Monoclinic PbBiTe3 from first principles

This crystal was modelled from GeBiTe3 (P21/m) by replacing Ge by Pb.

r2SCAN+rVV10: meta-GGA DFT (VASP), gave the structure
HSE06: hybrid DFT (VASP), at the r2SCAN+rVV10 geometry
rev-vdW-DF2: plane-wave DFT (VASP), relaxed for itself

Computing times, on virtual CPUs of a shared Intel Xeon server
Method | k-points | One run
r2SCAN+rVV10 (VASP) | 4×7×3 | 4.4 min on 4 CPUs
rev-vdW-DF2 (VASP) | 4×7×3 | 3.7 min on 2 CPUs
SCAN (VASP) | 4×7×3 | 6.8 min on 1 CPU
TASK (VASP) | 4×7×3 | 3.7 min on 2 CPUs
HSE06 (VASP) | 4×8×4 | 36 min on 16 CPUs
One run is the wall time to compute the 10-atom cell from scratch, at fixed geometry with those k-points, plus any analysis of its bands, orbitals and charges, which differs between methods. HSE06 (VASP) takes its exact exchange from every second k-point along each axis.

HSE06 tends to make a metal's bands too wide and its moments too large, so a GGA is often nearer to measurement. The density of states is a broadened average over interpolated bands, and can be 20% or more from the value at the Fermi level itself.

The crystal is monoclinic, P21/m (No. 11), with a = 7.730 Å, b = 4.460 Å, c = 10.590 Å, β = 109.3°. Its sites are Pb 2e (0.662, 1/4, 0.2068); Te 2e (0.078, 1/4, 0.3734), 2e (0.432, 1/4, 0.6230), 2e (0.250, 1/4, 0.0082); Bi 2e (0.162, 3/4, 0.1978).

Method | Formation energy (eV/atom) | Volume per atom (Å³) | Density of states at E_F (states/eV per atom)
r2SCAN+rVV10 | −0.252 | 34.45 | 0.39
HSE06 | n/a | n/a | 0.32
rev-vdW-DF2 | −0.200 | 34.50 | 0.47

It has no band gap in r2SCAN+rVV10, and the states at the Fermi level are mainly Te p. It has none in HSE06 either.